Crystal record: Ni4FePt3 (I4/mmm)

Ni4FePt3 was built from NiFe (P4/mmm) by replacing 75% of the Fe by Pt in an ordered pattern.

How was it computed?
We optimised the atoms and lattice with plane-wave PBEsol, keeping the symmetry. For comparison we relaxed it with the machine-learned potential MACE-MPA-0.

Computing times, on virtual CPUs of a shared Intel Xeon (Granite Rapids) server
Method | k-points | One run
PBEsol | 9×9×9 | 2.5 min on 2 CPUs
MACE-MPA-0 | n/a | under 1 s on 1 CPU
One run is the wall time to compute the 8-atom cell from scratch, at fixed geometry with those k-points, plus any analysis of its bands, orbitals and charges, which differs between methods.

The density of states is a broadened average over interpolated bands, and can be 20% or more from the value at the Fermi level itself. Bulk Ni4FePt3 was computed with parallel spins. At its relaxed geometry under PBEsol, the lower of two antiparallel starts ends about 25 meV per magnetic atom higher, and no other order was tried.

Where are the atoms?
data_Ni4FePt3
_symmetry_space_group_name_H-M 'I4/mmm'
_symmetry_Int_Tables_number 139
_cell_length_a 5.281
_cell_length_b 5.281
_cell_length_c 7.146
_cell_angle_alpha 90
_cell_angle_beta 90
_cell_angle_gamma 90
loop_
_atom_site_label
_atom_site_fract_x
_atom_site_fract_y
_atom_site_fract_z
Pt1 0 0 0
Pt2 0 0.5 0
Fe1 0 0 0.5
Ni1 0.25 0.25 0.25

What is known of its stability?
At 0 K, MACE-MPA-0 finds no imaginary vibration in a supercell of 64 atoms. Its PBEsol energy of mixing from NiFe and NiPt in the P4/mmm structure is −28 meV/atom.

What does the calculation predict?
Formation energy (eV/atom): PBEsol gives −0.107, MACE-MPA-0 gives −0.114
Spin moment per atom (μB): PBEsol gives 0.84
Volume per atom (Å³): PBEsol gives 12.45, MACE-MPA-0 gives 13.09
Bulk modulus (GPa): MACE-MPA-0 gives 224
Density of states within 0.4 eV of E_F (states/eV per atom): PBEsol gives 1.16

It has no band gap in PBEsol, and the states at the Fermi level are mainly Ni d and Pt d.